Co4Ta4Si7 (I4/mmm)

The starting structure is Materials Project mp-1192706.

Method
VASP relaxed the atoms and the lattice in PBE, with PBE PAW potentials (Si, Co, Ta_pv), a 520 eV cutoff, Gaussian smearing of 0.1 eV and 6×6×6 k-points along the computed cell's own vectors. The spins are collinear and spin–orbit coupling is left out, so no moment has an orbital part. An atom's moment is the part within a sphere round it, so the atoms' moments needn't add up to the cell's.

Computing times, on virtual CPUs of a shared server
Method | k-points | Work | Runs | Total CPU time
PBE (VASP) | 6×6×6 | 1 cell of 30 atoms, relaxed | 4 | 15 h
A total includes any relaxation, mostly from another method's geometry, and further runs for band edges, spin states, other properties or references, whose cells and meshes can differ.

The PBE formation energy is against the pure elements, each relaxed by the same method, and has no fitted corrections. In a test on known compounds, such values lay typically 0.05 eV per atom from measured enthalpies, and over 0.18 in one case of ten. It doesn't show whether the crystal is stable against other compounds.

Results
Net spin moment of the 30-atom cell: PBE gives 0.00 μB
Formation energy: PBE gives −0.630 eV/atom
Volume: PBE gives 13.05 Å³ per atom

In PBE the state given has no atom with a moment of 0.1 μB or more, and no gap or one of under 0.1 eV. Its spins started with sizes of 2.5 μB on Co. The crystal was first relaxed from a start with parallel spins, and two other patterns of signs were then tried at that geometry. Both ended with much the same moments as the first. An order that wasn't tried may lie lower. The relaxation kept the symmetry of the atoms and their starting spins. Any distortions of under 0.02 Å were then averaged out.

Structure
The crystal is tetragonal, I4/mmm (No. 139), with a = 12.551 Å, c = 4.970 Å. These and the sites are of the conventional cell, and the computed one has 30 atoms.

Element | Site | Position | Spin moment in PBE (μB)
Si | 8j | 0.0942, 1/2, 0 | 0.00
Si | 4e | 0, 0, 0.2491 | 0.00
Si | 8h | 0.2913, 0.2913, 0 | 0.00
Si | 8i | 0, 0.2976, 0 | 0.00
Co | 16k | 0.1489, 0.3511, 1/4 | 0.00
Ta | 8h | 0.1336, 0.1336, 0 | 0.00
Ta | 8j | 0, 0.1901, 1/2 | 0.00